Relaxed structures: SiC

In SiC, a fraction x of the C atoms was replaced by Ge. Every composition used one cell of 12 atoms with 6 of these sites, and the atoms and the lattice relaxed.

SiC (P63mc), relaxed in r2SCAN (VASP):
{"group": "P6_3mc", "cell": {"a": 3.074, "c": 5.047}, "sites": [["C", "2b", "1/3", "2/3", 0.1196], ["Si", "2b", "1/3", "2/3", 0.4954]]}

SiC (P63mc), relaxed in vdW-DF3-opt1 (Quantum ESPRESSO):
{"group": "P6_3mc", "cell": {"a": 3.088, "c": 5.07}, "sites": [["C", "2b", "1/3", "2/3", 0.8803], ["Si", "2b", "1/3", "2/3", 0.5047]]}

Si3GeC2 (Cmc21), relaxed in r2SCAN (VASP):
{"group": "Cmc2_1", "cell": {"a": 10.037, "b": 5.773, "c": 5.464}, "sites": [["C", "8b", 0.1753, 0.1498, 0.8819], ["Ge", "4a", 0, 0.3339, 0.3794], ["Si", "4a", 0, 0.2692, 0.9599], ["Si", "8b", 0.191, 0.1523, 0.526]]}

Si3GeC2 (Cmc21), relaxed in PBEsol (GPAW):
{"group": "Cmc2_1", "cell": {"a": 10.045, "b": 5.778, "c": 5.461}, "sites": [["C", "8b", 0.1758, 0.1481, 0.8818], ["Ge", "4a", 0, 0.3358, 0.3797], ["Si", "4a", 0, 0.2646, 0.9573], ["Si", "8b", 0.1922, 0.1526, 0.5272]]}

Si3Ge2C (Cmc21), relaxed in r2SCAN (VASP):
{"group": "Cmc2_1", "cell": {"a": 10.869, "b": 6.256, "c": 5.915}, "sites": [["C", "4a", 0, 0.1368, 0.6164], ["Ge", "8b", 0.1595, 0.3389, 0.1205], ["Si", "4a", 0, 0.1292, 0.9501], ["Si", "8b", 0.142, 0.293, 0.5188]]}

Si3Ge2C (Cmc21), relaxed in PBEsol (GPAW):
{"group": "Cmc2_1", "cell": {"a": 10.883, "b": 6.266, "c": 5.91}, "sites": [["C", "4a", 0, 0.1334, 0.8834], ["Ge", "8b", 0.1589, 0.3413, 0.3798], ["Si", "4a", 0, 0.1296, 0.5521], ["Si", "8b", 0.1416, 0.2896, 0.98]]}

Si3Ge2C (Cmc21), relaxed in vdW-DF3-opt1 (Quantum ESPRESSO):
{"group": "Cmc2_1", "cell": {"a": 10.871, "b": 6.259, "c": 5.916}, "sites": [["C", "4a", 0, 0.136, 0.6165], ["Ge", "8b", 0.1593, 0.3396, 0.1205], ["Si", "4a", 0, 0.1299, 0.9497], ["Si", "8b", 0.1424, 0.2925, 0.519]]}

Si3Ge2C (Cmc21), relaxed in HSE06 (VASP):
{"group": "Cmc2_1", "cell": {"a": 10.858, "b": 6.25, "c": 5.9}, "sites": [["C", "4a", 0, 0.1355, 0.6164], ["Ge", "8b", 0.1593, 0.3396, 0.1203], ["Si", "4a", 0, 0.129, 0.949], ["Si", "8b", 0.1416, 0.2917, 0.5195]]}

Si3Ge2C (Cmc21), relaxed in LDA (SIESTA):
{"group": "Cmc2_1", "cell": {"a": 10.817, "b": 6.229, "c": 5.879}, "sites": [["C", "4a", 0, 0.1346, 0.6166], ["Ge", "8b", 0.159, 0.3402, 0.1203], ["Si", "4a", 0, 0.1292, 0.9484], ["Si", "8b", 0.1418, 0.291, 0.5197]]}

Si6Ge5C (P31m), relaxed in r2SCAN (VASP):
{"group": "P31m", "cell": {"a": 6.506, "c": 6.206}, "sites": [["C", "1a", 0, 0, 0.8838], ["Ge", "2b", "1/3", "2/3", 0.878], ["Ge", "3c", 0, 0.3148, 0.3794], ["Si", "1a", 0, 0, 0.5691], ["Si", "2b", "1/3", "2/3", 0.4931], ["Si", "3c", 0, 0.2815, 0.9922]]}

Si6Ge5C (P31m), relaxed in PBEsol (GPAW):
{"group": "P31m", "cell": {"a": 6.517, "c": 6.213}, "sites": [["C", "1a", 0, 0, 0.8844], ["Ge", "2b", "1/3", "2/3", 0.8785], ["Ge", "3c", 0, 0.3135, 0.3791], ["Si", "1a", 0, 0, 0.5715], ["Si", "2b", "1/3", "2/3", 0.4924], ["Si", "3c", 0, 0.2805, 0.9917]]}

Si6Ge5C (P31m), relaxed in LDA (SIESTA):
{"group": "P31m", "cell": {"a": 6.478, "c": 6.176}, "sites": [["C", "1a", 0, 0, 0.8842], ["Ge", "2b", "1/3", "2/3", 0.8785], ["Ge", "3c", 0, 0.3135, 0.3791], ["Si", "1a", 0, 0, 0.5712], ["Si", "2b", "1/3", "2/3", 0.4924], ["Si", "3c", 0, 0.2808, 0.9919]]}

SiGe (P63mc), relaxed in r2SCAN (VASP):
{"group": "P6_3mc", "cell": {"a": 3.904, "c": 6.453}, "sites": [["Ge", "2b", "1/3", "2/3", 0.8795], ["Si", "2b", "1/3", "2/3", 0.5055]]}

SiGe (P63mc), relaxed in vdW-DF3-opt1 (Quantum ESPRESSO):
{"group": "P6_3mc", "cell": {"a": 3.9, "c": 6.449}, "sites": [["Ge", "2b", "1/3", "2/3", 0.8794], ["Si", "2b", "1/3", "2/3", 0.5056]]}
